Crystal record: HfHgTe2 (P3m1)

HfHgTe2 was built from HfHgS2 (P3m1) by replacing S by Te.

Method
VASP relaxed the cell in r2SCAN, with PBE PAW potentials (Te, Hf_pv, Hg), a 450 eV cutoff, Gaussian smearing of 0.1 eV. That geometry also served for LDA (Quantum ESPRESSO). A copy was also relaxed with PBEsol (VASP) and the machine-learned potential PET-OMat-S.

Computing times, on virtual CPUs of a shared Intel Xeon server
Method | k-points | One run
r2SCAN (VASP) | 12×12×4 | not given
r2SCAN (GPAW) | 12×12×4 | 2.4 min on 4 CPUs
PBEsol (VASP) | 12×12×4 | not given
LDA (Quantum ESPRESSO) | 12×12×4 | not given
rSCAN (GPAW) | 12×12×4 | 4.5 min on 2 CPUs
HSE06 (VASP) | 12×12×4 | not given
PET-OMat-S | n/a | under 1 s on 1 CPU
One run is the wall time to compute the 4-atom cell from scratch, at fixed geometry with those k-points, plus any analysis of its bands, orbitals and charges, which differs between methods. HSE06 (VASP) takes its exact exchange from every second k-point along each axis.

A machine-learned potential finds that this structure, once disturbed, distorts and gains at least 5 meV per atom. The Fermi velocity is from interpolated bands, which at times puts it 10 to 20% too low. The density of states is a broadened average over interpolated bands, and can be 20% or more from the value at the Fermi level itself.

Properties
Formation energy (eV/atom): r2SCAN gives −0.697, PBEsol gives −0.541, PET-OMat-S gives −0.610
Volume per atom (Å³): r2SCAN gives 35.31, PBEsol gives 31.21, PET-OMat-S gives 36.91
Density of states at E_F (states/eV per atom): r2SCAN gives 0.12, PBEsol gives 0.23, LDA gives 0.20
Highest phonon at Γ (cm⁻¹): PBEsol gives 184, PET-OMat-S gives 172
Mean Fermi velocity (10⁵ m/s): PBEsol gives 5.2, LDA gives 4.1

It has no band gap in r2SCAN, and the states at the Fermi level are mainly Hf d and Te p.

Stability
At 0 K, PBEsol finds almost no stiffness against one strain.

Structure
The crystal is trigonal (P3m1). Its primitive cell in POSCAR format:
HfHgTe2
1.0
3.9707 0 0
-1.9853 3.4387 0
0 0 10.3442
Te Hf Hg
2 1 1
Direct
0 0 0.6468
0.6667 0.3333 0.3088
0.3333 0.6667 0.4778
0 0 0.0122